Orthorhombic Ag2GeSTe2 from first principles

The starting structure is a calculated one from the Alexandria database (agm004751161).

How was it computed?
HSE06: hybrid DFT (our DFT code), gave the structure
r2SCAN: meta-GGA DFT (our DFT code), relaxed for itself
r2SCAN+SOC: meta-GGA DFT (our DFT code), at the HSE06 geometry
PET-OMAD-S: machine-learned potential, relaxed for itself

Computing times, on virtual CPUs of a shared AMD EPYC server
Method | k-points | One run
HSE06 (our DFT code) | 4×4×4 | 97 s on 6 CPUs
r2SCAN (our DFT code) | 4×4×4 | 2.2 min on 1 CPU
TM (VASP) | 4×4×4 | not given
r2SCAN+SOC (our DFT code) | 4×4×4 | 1.7 min on 4 CPUs
HSE12s (VASP) | 2×2×2 | not given
PET-OMAD-S | n/a | under 1 s on 1 CPU
One run is the wall time to compute the 12-atom cell from scratch, at fixed geometry with those k-points, plus any analysis of its bands, orbitals and charges, which differs between methods.

The formation energy's elemental references include the S8 molecule.

Where are the atoms?
The crystal is orthorhombic, Cmc21 (No. 36), with a = 13.301 Å, b = 7.448 Å, c = 6.826 Å. Its sites are S 4a (0, 0.364, 0.148); Ge 4a (0, 0.644, 0.001); Ag 8b (0.1415, 0.168, 0.002); Te 8b (0.3395, 0.305, 0.099). Ag has 1 S at 2.58 and 3 Te at 2.77 to 2.90 Å; Ge has 2 S at 2.31 to 2.41 and 2 Te at 2.54 Å.

What does the calculation predict?
Property | Method and value
Band gap (eV) | HSE06 gives 0.72, r2SCAN gives 0.22, r2SCAN+SOC gives 0.25
Formation energy (eV/atom) | HSE06 gives −0.171, r2SCAN gives −0.130, PET-OMAD-S gives −0.058
Volume per atom (Å³) | HSE06 gives 28.17, r2SCAN gives 27.96, PET-OMAD-S gives 26.90
Bulk modulus (GPa) | PET-OMAD-S gives 46
Shear modulus (GPa) | PET-OMAD-S gives 14
Debye temperature from elasticity (K) | PET-OMAD-S gives 171
Highest TO phonon at Γ (cm⁻¹) | PET-OMAD-S gives 323

What is known of its stability?
At 0 K, PBEsol in our DFT code finds no imaginary vibration at the zone centre.